Relaxed structures: Ga3Al2P2As3

One point defect at a time was put into Ga3Al2P2As3: As-on-P antisite (next to 3 Al and 1 Ga); As vacancy (next to 4 Ga). The perfect cell has 30 atoms. Its lattice was held, and the atoms relaxed.

Ga3Al2P2As3 (Cm), relaxed in PBEsol (VASP):
{"group": "Cm", "cell": {"a": 6.837, "b": 3.947, "c": 16.273, "beta": 98.05}, "sites": [["Al", "2a", 0.0007, 0, 0.0024], ["Al", "2a", 0.2999, 0.5, 0.4004], ["As", "2a", 0.049, 0.5, 0.6455], ["As", "2a", 0.3516, 0, 0.0549], ["As", "2a", 0.4499, 0.5, 0.8499], ["Ga", "2a", 0.099, 0.5, 0.7971], ["Ga", "2a", 0.1981, 0, 0.593], ["Ga", "2a", 0.4023, 0, 0.2071], ["P", "2a", 0.1485, 0, 0.4464], ["P", "2a", 0.2511, 0.5, 0.2534]]}

A neutral As-on-P antisite (next to 3 Al and 1 Ga) in Ga3Al2P2As3 (Cm), 30-atom cell, relaxed in PBEsol (VASP):
30
Lattice="-5.9208 -3.4184 0 -5.9208 3.4184 0 1.9736 -1.1395 -16.1122" pbc="T T T"
Al -5.923 -1.14 -16.072
Al -1.974 -1.138 -16.072
Al -3.946 2.278 -16.08
As -3.947 -2.282 -15.236
As -5.918 1.141 -15.236
As -1.976 1.141 -15.231
Ga -3.948 -2.281 -12.789
Ga -5.919 1.141 -12.789
Ga -1.976 1.141 -12.786
P -7.889 0.004 -12.048
P -3.948 -0.007 -12.048
P -0.006 0.004 -12.049
Al -3.949 -0.056 -9.686
Al -7.847 0.03 -9.686
Al -0.051 0.029 -9.686
P -5.923 -1.139 -8.916
P -1.975 -1.138 -8.916
As -3.949 2.28 -8.924
Ga -5.919 -1.141 -6.552
Ga -1.971 -1.141 -6.552
Ga -3.945 2.278 -6.492
As -3.944 -2.27 -5.694
As -5.927 1.132 -5.694
As -1.962 1.133 -5.694
Ga -3.946 -2.27 -3.256
Ga -5.928 1.134 -3.256
Ga -1.967 1.136 -3.256
As -7.899 -0.003 -2.411
As -3.947 0.006 -2.411
As 0.005 -0.003 -2.417

A neutral As vacancy (next to 4 Ga) in Ga3Al2P2As3 (Cm), 30-atom cell, spin-polarized, relaxed in PBEsol (VASP):
29
Lattice="-5.9208 -3.4184 0 -5.9208 3.4184 0 1.9736 -1.1395 -16.1122" pbc="T T T"
As -3.963 -2.256 -15.267
As -5.949 1.142 -15.267
As -2.045 1.181 -15.251
Ga -3.932 -2.286 -12.783
Ga -5.907 1.13 -12.783
Ga -1.973 1.139 -12.76
P -7.883 0 -11.995
P -3.942 -0.01 -11.995
P 0.03 -0.017 -12.01
Al 0.108 -0.062 -9.605
Al -7.863 -0.05 -9.594
Al -3.888 -0.003 -9.594
P -5.879 -1.196 -8.893
P -1.904 -1.147 -8.893
P -3.84 2.217 -8.693
Ga -5.983 -1.365 -6.518
Ga -1.81 -0.973 -6.518
Ga -3.601 2.079 -6.189
As -3.833 -2.264 -5.703
As -5.877 1.033 -5.703
Ga -2.196 1.268 -3.671
Ga -4.052 -2.197 -3.281
Ga -6.044 1.189 -3.281
As -0.204 0.118 -2.605
As -8.014 0.014 -2.477
As -4.019 0.096 -2.477
Al -0.08 0.046 -0.082
Al -7.941 -0.015 -0.001
Al -3.958 0.048 -0.001
